Relaxed structures: CdBr2

Hydrostatic pressure was applied to CdBr2. The atoms and the lattice relaxed at each pressure.

CdBr2 (R-3m), relaxed in PBE+D3(BJ) (VASP):
{"group": "R-3m", "cell": {"a": 4.001, "c": 18.861}, "sites": [["Br", "6c", 0, 0, 0.2496], ["Cd", "3a", 0, 0, 0]]}

CdBr2 (R-3m), at 1 GPa, relaxed in PBE+D3(BJ) (VASP):
{"group": "R-3m", "cell": {"a": 3.964, "c": 18.367}, "sites": [["Br", "6c", 0, 0, 0.2472], ["Cd", "3a", 0, 0, 0]]}

CdBr2 (R-3m), at 2 GPa, relaxed in PBE+D3(BJ) (VASP):
{"group": "R-3m", "cell": {"a": 3.932, "c": 18.066}, "sites": [["Br", "6c", 0, 0, 0.2456], ["Cd", "3a", 0, 0, 0]]}

CdBr2 (R-3m), at 4 GPa, relaxed in PBE+D3(BJ) (VASP):
{"group": "R-3m", "cell": {"a": 3.874, "c": 17.691}, "sites": [["Br", "6c", 0, 0, 0.2433], ["Cd", "3a", 0, 0, 0]]}
